Trigonal AgAuNiSn from first principles

The starting structure is that of Ag3Sn (P-6m2), with 1/3 of the Ag replaced by Au and 1/3 of the Ag replaced by Ni in one ordered arrangement.

Method
We optimised the atoms and lattice with plane-wave r2SCAN in our DFT code, keeping the symmetry. For comparison we relaxed it with the hybrid HSE06 (our DFT code) and PBEsol (our DFT code).

Computing times, on virtual CPUs of a shared AMD EPYC server
Method | k-points | One run
r2SCAN (our DFT code) | 13×13×4 | 41 s on 1 CPU
r2SCAN (GPAW) | 13×13×4 | not given
PBEsol (our DFT code) | 13×13×4 | 27 s on 1 CPU
rSCAN (VASP) | 13×13×4 | not given
r2SCAN-L (VASP) | 13×13×4 | not given
HSE06 (our DFT code) | 11×11×3 | 82 s on 2 CPUs
HSEsol (our DFT code) | 11×11×3 | 86 s on 2 CPUs
PBEsol+DMFT (w2dynamics) | 18×18×6 | not given
One run is the wall time to compute the 4-atom cell from scratch, at fixed geometry with those k-points, plus any analysis of its bands, orbitals and charges, which differs between methods. DMFT's k-points and times are for primitive cells, which can have fewer atoms, and one run covers its bands and all the iterations of its loop.

A machine-learned potential finds that this structure, once disturbed, distorts and gains at least 148 meV per atom. The properties listed below are for a state with no moment on Ni. The Fermi velocity is from interpolated bands, which at times puts it 10 to 20% too low. HSE06 tends to make a metal's bands too wide and its moments too large, so a GGA is often nearer to measurement. The density of states is a broadened average over interpolated bands, and can be 20% or more from the value at the Fermi level itself. The k-mesh alone can make changes of about 3% in the density of states, so its trend here is hardly resolved.

Properties
Property | r2SCAN | HSE06 | PBEsol
Formation energy (eV/atom) | 0.198 | 0.140 | 0.131
Volume per atom (Å³) | 17.63 | 17.67 | 16.99
Bulk modulus (GPa) | n/a | 93 | 115
Density of states at E_F (states/eV per atom) | 0.36 | 0.24 | 0.40
Highest phonon at Γ (cm⁻¹) | n/a | 240 | 240
Mean Fermi velocity (10⁵ m/s) | 6.3 | 5.8 | 5.8

It has no band gap in r2SCAN. It has none in HSE06 or HSEsol either. Dynamical mean-field theory (PBEsol+DMFT in w2dynamics; U = 8.5 eV and J = 0.93 eV on Ni d) describes the paramagnet at 600 K. Such results depend on U and J. The paramagnet is a Fermi liquid. It has a mass enhancement of 1.2 and no large unscreened d moment.

Stability
At 0 K, PBEsol finds no imaginary vibration at the zone centre, though the machine-learned potential MACE-MPA-0 finds almost no stiffness against one strain. In r2SCAN it is unstable against its elements.

Structure
data_AgAuNiSn
_symmetry_space_group_name_H-M 'P3m1'
_symmetry_Int_Tables_number 156
_cell_length_a 3.173
_cell_length_b 3.173
_cell_length_c 8.089
_cell_angle_alpha 90
_cell_angle_beta 90
_cell_angle_gamma 120
loop_
_atom_site_label
_atom_site_fract_x
_atom_site_fract_y
_atom_site_fract_z
Ni1 0 0 0.7586
Ag1 0.3333 0.6667 0.5205
Sn1 0.3333 0.6667 0.9724
Au1 0 0 0.2485